Relaxed structures: Ta5Mn4Fe

Films of Ta5Mn4Fe were cut with (110) or (101) faces. Each has the bulk's composition, and bare surfaces. Indices refer to the conventional cell of the ordered crystal (P4/mmm). On the cubic axes of the simpler crystal in which Mn and Fe aren't told apart, (110) is of the type {110} and (101) is of the type {510}. The in-plane lattice was held at the bulk's, and all atoms relaxed.

The (110) surface of Ta5Mn4Fe (P4/mmm), 8.6 Å film, spin-polarized, relaxed in r2SCAN:
40
Lattice="15.2054 0 0 0 4.3123 0 0 0 19.4241" pbc="T T F"
Ta 0 2.156 6.431
Ta 3.052 2.156 6.439
Ta 12.154 2.156 6.439
Mn 1.511 0 6.503
Mn 4.548 0 6.469
Mn 10.657 0 6.469
Mn 13.695 0 6.503
Ta 6.1 2.156 6.453
Ta 9.105 2.156 6.453
Fe 7.603 0 6.594
Ta 6.076 0 8.638
Ta 9.13 0 8.638
Mn 1.519 2.156 8.602
Mn 4.559 2.156 8.592
Fe 7.603 2.156 8.578
Mn 10.646 2.156 8.592
Mn 13.687 2.156 8.602
Ta 0 0 8.65
Ta 3.038 0 8.65
Ta 12.167 0 8.65
Mn 1.519 0 10.822
Mn 4.559 0 10.832
Fe 7.603 0 10.846
Mn 10.646 0 10.832
Mn 13.687 0 10.822
Ta 0 2.156 10.774
Ta 3.038 2.156 10.774
Ta 6.076 2.156 10.786
Ta 9.13 2.156 10.786
Ta 12.167 2.156 10.774
Fe 7.603 2.156 12.83
Mn 1.511 2.156 12.921
Mn 13.695 2.156 12.921
Ta 0 0 12.993
Ta 3.052 0 12.985
Ta 6.1 0 12.971
Ta 9.105 0 12.971
Ta 12.154 0 12.985
Mn 4.548 2.156 12.955
Mn 10.657 2.156 12.955

The (101) surface of Ta5Mn4Fe (P4/mmm), 8.9 Å film, spin-polarized, relaxed in r2SCAN:
30
Lattice="15.5081 0 0 0 3.0493 0 0 0 21.3124" pbc="T T F"
Mn 1.205 1.525 6.23
Ta 9.056 0 6.684
Mn 4.208 1.525 6.762
Ta 11.901 0 7.177
Ta 14.826 0 7.665
Fe 7.261 1.525 7.733
Ta 2.361 0 8.195
Mn 10.154 1.525 8.353
Ta 5.369 0 8.782
Mn 13.093 1.525 8.894
Mn 0.566 1.525 9.396
Ta 8.34 0 9.533
Mn 3.575 1.525 9.968
Ta 11.327 0 10.147
Ta 14.307 0 10.656
Fe 6.553 1.525 10.656
Ta 1.779 0 11.165
Mn 9.531 1.525 11.345
Ta 4.766 0 11.779
Mn 12.54 1.525 11.917
Mn 0.013 1.525 12.418
Ta 7.737 0 12.531
Mn 2.952 1.525 12.959
Ta 10.745 0 13.118
Ta 13.788 0 13.648
Fe 5.845 1.525 13.579
Ta 1.205 0 14.135
Mn 8.898 1.525 14.55
Ta 4.05 0 14.629
Mn 11.901 1.525 15.082

The (101) surface of Ta5Mn4Fe (P4/mmm), 8.9 Å film, spin-polarized, relaxed in PBEsol (doubtful):
30
Lattice="15.3891 0 0 0 3.0283 0 0 0 21.3124" pbc="T T F"
Mn 1.138 1.514 6.443
Ta 8.934 0 6.744
Mn 4.156 1.514 6.901
Ta 11.776 0 7.188
Ta 14.695 0 7.674
Fe 7.261 1.514 7.849
Ta 2.347 0 8.191
Mn 10.063 1.514 8.388
Ta 5.368 0 8.727
Mn 12.984 1.514 8.899
Mn 0.563 1.514 9.403
Ta 8.282 0 9.594
Mn 3.564 1.514 9.943
Ta 11.244 0 10.163
Ta 14.197 0 10.656
Fe 6.503 1.514 10.656
Ta 1.762 0 11.149
Mn 9.441 1.514 11.369
Ta 4.724 0 11.718
Mn 12.443 1.514 11.91
Mn 0.022 1.514 12.413
Ta 7.637 0 12.585
Mn 2.942 1.514 12.924
Ta 10.659 0 13.121
Fe 5.744 1.514 13.463
Ta 13.7 0 13.638
Ta 1.23 0 14.124
Mn 8.85 1.514 14.411
Ta 4.072 0 14.568
Mn 11.867 1.514 14.869
